Relaxed structures: GeSiO4

Films of GeSiO4 with (100) faces were cut to different thicknesses. Each has the bulk's composition, and bare surfaces. Indices refer to the conventional cell of the ordered crystal (P21). The in-plane lattice was held at the bulk's, and all atoms relaxed.

GeSiO4 (P21), relaxed in LAK (VASP):
{"group": "P2_1", "cell": {"a": 4.922, "b": 8.291, "c": 5.106, "beta": 118.59}, "sites": [["Ge", "2a", 0.4579, 0.0626, 0.6711], ["O", "2a", 0.1418, 0.9322, 0.5727], ["O", "2a", 0.235, 0.4947, 0.9902], ["O", "2a", 0.3619, 0.2597, 0.7116], ["O", "2a", 0.4147, 0.5647, 0.5967], ["Si", "2a", 0.2185, 0.4362, 0.6799]]}

GeSiO4 (P21), relaxed in LDA (SIESTA):
{"group": "P2_1", "cell": {"a": 4.722, "b": 8.119, "c": 4.957, "beta": 117.87}, "sites": [["Ge", "2a", 0.4716, 0.0632, 0.6679], ["O", "2a", 0.1581, 0.9241, 0.5802], ["O", "2a", 0.1992, 0.4929, 0.0005], ["O", "2a", 0.3782, 0.2595, 0.7359], ["O", "2a", 0.4139, 0.5747, 0.6189], ["Si", "2a", 0.2084, 0.4357, 0.6902]]}

The (100) surface of GeSiO4 (P21), 4.3 Å film, relaxed in LAK (VASP):
12
Lattice="5.1199 0 0 0 8.2926 0 0 0 16.0226" pbc="T T F"
O 0.74 4.553 6.92
O 1.7 7.718 6.865
O 2.421 2.027 7.068
Si 2.595 0.538 7.703
O 4.167 0.286 7.812
Ge 1.946 3.536 7.801
O 3.394 4.432 8.211
Ge 0.495 7.682 8.222
Si 4.966 4.685 8.32
O 0.02 6.174 8.955
O 1.701 0.407 9.102
O 0.741 3.572 9.157

The (100) surface of GeSiO4 (P21), 4.3 Å film, relaxed in LDA (SIESTA):
12
Lattice="4.9894 0 0 0 8.1216 0 0 0 16.0226" pbc="T T F"
O 0.607 4.456 6.916
O 1.788 7.47 6.893
O 2.391 2 7.007
O 4.241 0.393 7.745
Si 2.646 0.529 7.691
Ge 1.802 3.425 7.79
Ge 0.577 7.486 8.233
O 3.127 4.454 8.278
Si 4.722 4.59 8.332
O 4.977 6.061 9.016
O 1.772 0.395 9.106
O 0.59 3.41 9.129
